Monoclinic La4IrO7 from first principles

The starting structure is a calculated one from the Alexandria database (agm002175562).

How was it computed?
Structure relaxed by r2SCAN in the program VASP. Relaxed separately: PBEsol (VASP) and the machine-learned potential SevenNet-0.

Computing times, on virtual CPUs of a shared Intel Xeon server
Method | k-points | One run
r2SCAN (VASP) | 8×8×8 | 5.1 min on 16 CPUs
PBEsol (VASP) | 8×8×8 | 4.5 min on 12 CPUs
SevenNet-0 | n/a | under 1 s on 1 CPU
One run is the wall time to compute the 12-atom cell from scratch, at fixed geometry with those k-points, plus any analysis of its bands, orbitals and charges, which differs between methods.

The density of states is a broadened average over interpolated bands, and can be 20% or more from the value at the Fermi level itself.

What does the calculation predict?
Method | Formation energy (eV/atom) | Volume per atom (Å³) | Bulk modulus (GPa) | Density of states within 0.4 eV of E_F (states/eV per atom)
r2SCAN | −3.206 | 15.52 | n/a | 0.21
PBEsol | −2.995 | 15.10 | n/a | 0.23
SevenNet-0 | −2.919 | 15.72 | 105 | n/a

It has no band gap in r2SCAN, and the states at the Fermi level are mainly Ir d and O p.

What is known of its stability?
At 0 K, SevenNet-0 finds it unstable, with imaginary vibration in a supercell of 24 atoms (down to 108i cm⁻¹).

Where are the atoms?
The crystal is monoclinic, C2/m (No. 12), with a = 13.581 Å, b = 3.948 Å, c = 9.487 Å, β = 132.9°. Its sites are O 2b (0, 1/2, 0), 4i (0.0914, 0, 0.894), 4i (0.2041, 0, 0.556), 4i (0.3732, 0, 0.311); La 4i (0.7511, 0, 0.161), 4i (0.5846, 0, 0.387); Ir 2a (0, 0, 0).